Mg2AgGaSe4 (I-42m)

The starting structure is a calculated one, made by putting other elements into a structure from the Materials Project or the Crystallography Open Database and relaxing it with the learned potential PET-OMat.

Method
Structure relaxed by r2SCAN in our DFT code. Also run on that structure: the hybrid HSE06 (our DFT code). Relaxed separately: PBEsol (our DFT code) and the machine-learned potential SevenNet-0+D3(BJ).

Computing times, on virtual CPUs of a shared AMD EPYC server
Method | k-points | One run
r2SCAN (our DFT code) | 6×6×6 | 85 s on 1 CPU
PBEsol (our DFT code) | 6×6×6 | 57 s on 1 CPU
mBJ (VASP) | 6×6×6 | not given
HLE17 (VASP) | 6×6×6 | not given
HISS (our DFT code) | 4×4×4 | 76 s on 2 CPUs
HSE06 (our DFT code) | 4×4×4 | 79 s on 2 CPUs
SevenNet-0+D3(BJ) | n/a | under 1 s on 1 CPU
One run is the wall time to compute the 8-atom cell from scratch, at fixed geometry with those k-points, plus any analysis of its bands, orbitals and charges, which differs between methods.

Structure
The crystal is tetragonal (I-42m). Its primitive cell in fractional coordinates:
a, b, c = 7.082, 7.082, 7.082 Å; α, β, γ = 129.78°, 129.78°, 73.76°
Mg 0.25 0.75 0.5
Mg 0.75 0.25 0.5
Ga 0.5 0.5 0
Se 0.1451 0.6085 0
Se 0.3915 0.3915 0.5366
Se 0.6085 0.1451 0
Se 0.8549 0.8549 0.4634
Ag 0 0 0

Mg has 4 Se at 2.57 Å; Ga has 4 Se at 2.41 Å; Ag has 4 Se at 2.67 Å.

Stability
At 0 K, r2SCAN finds no imaginary vibration at the zone centre.

Properties
Band gap (eV): r2SCAN gives 2.00, HSE06 gives 2.49, PBEsol gives 1.33
Formation energy (eV/atom): r2SCAN gives −1.001, PBEsol gives −0.808, SevenNet-0+D3(BJ) gives −0.814
Volume per atom (Å³): r2SCAN gives 25.59, PBEsol gives 25.20, SevenNet-0+D3(BJ) gives 25.35
Mean static permittivity: r2SCAN gives 8.0, PBEsol gives 9.0
Bulk modulus (GPa): PBEsol gives 53, SevenNet-0+D3(BJ) gives 51
Harmonic-mean electron mass (m_e): r2SCAN gives 0.174, PBEsol gives 0.134

In r2SCAN the gap is direct; the valence edge is mainly Se p; the conduction edge is mainly Se s, Mg s and Ag s.